Relaxed structures: VGaO2

In VGaO2, every O atom was replaced by S or Se. Each began in the structure of VGaO2, and the atoms and the lattice relaxed within its symmetry.

VGaS2 (R-3m), relaxed in PBEsol (VASP):
{"group": "R-3m", "cell": {"a": 3.088, "c": 24.758}, "sites": [["Ga", "3a", 0, 0, 0], ["S", "6c", 0, 0, 0.1071], ["V", "3b", 0, 0, 0.5]]}

VGaSe2 (R-3m), relaxed in PBEsol (VASP):
{"group": "R-3m", "cell": {"a": 3.216, "c": 26.653}, "sites": [["Ga", "3a", 0, 0, 0], ["Se", "6c", 0, 0, 0.107], ["V", "3b", 0, 0, 0.5]]}
